BaPbZr2O6 (R3)

This crystal was derived from SrZrO3 (R-3) by replacing Sr by Pb, then replacing 50% of the Pb by Ba in an ordered pattern.

How was it computed?
We optimised the atoms and lattice with plane-wave r2SCAN in VASP, keeping the symmetry. For comparison we relaxed it with the hybrid HSE06 (VASP) and PBEsol (VASP).

Computing times, on virtual CPUs of a shared AMD EPYC server
Method | k-points | One run
r2SCAN (VASP) | 5×5×5 | not given
r2SCAN (GPAW) | 5×5×5 | 11 min on 8 CPUs
PBEsol (VASP) | 5×5×5 | not given
r2SCAN+rVV10 (VASP) | 5×5×5 | not given
TM (VASP) | 5×5×5 | not given
HSE06 (VASP) | 3×3×3 | not given
r2SCANh (VASP) | 3×3×3 | not given
One run is the wall time to compute the 10-atom cell from scratch, at fixed geometry with those k-points, plus any analysis of its bands, orbitals and charges, which differs between methods. Semilocal runs correct the energies, forces and stresses of HSE06 (VASP) for a coarse k-mesh, and a single run's time leaves them out.

Spin-orbit coupling is left out of the properties listed below, though the crystal holds Pb. The HSE06 k-mesh is coarse, which can put its gap about 0.05 eV off.

Where are the atoms?
The crystal is trigonal (R3). Its primitive cell in fractional coordinates:
a, b, c = 6.634, 6.634, 6.634 Å; α, β, γ = 50.96°, 50.96°, 50.96°
O 0.4515 0.6971 0.0578
O 0.5165 0.3385 0.9431
O 0.6971 0.0578 0.4515
O 0.3385 0.9431 0.5165
O 0.0578 0.4515 0.6971
O 0.9431 0.5165 0.3385
Ba 0.8699 0.8699 0.8699
Pb 0.1264 0.1264 0.1264
Zr 0.658 0.658 0.658
Zr 0.3412 0.3412 0.3412

Ba has 6 O at 2.59 to 2.90 Å; Zr has 6 O at 2.04 to 2.20 Å; Pb has 3 O at 2.37 Å.

What does the calculation predict?
Property | r2SCAN | HSE06 | PBEsol
Band gap (eV) | 3.60 | 4.55 | 2.98
Formation energy (eV/atom) | −3.125 | −2.971 | −2.929
Volume per atom (Å³) | 16.25 | 16.58 | 15.62
Harmonic-mean electron mass (m_e) | 1.295 | n/a | 1.023
Harmonic-mean hole mass (m_e) | 1.34 | 1.18 | 1.45

In r2SCAN the gap is indirect; the valence edge is mainly O p; the conduction edge is mainly Zr d and Pb p.

What has been measured?
A sample of this composition has been made, with a cell that fits Pm-3m (Pokharel et al., 2018).

What is known of its stability?
At 0 K, the machine-learned potential SevenNet-l3i5 finds no imaginary vibration in a supercell of 80 atoms.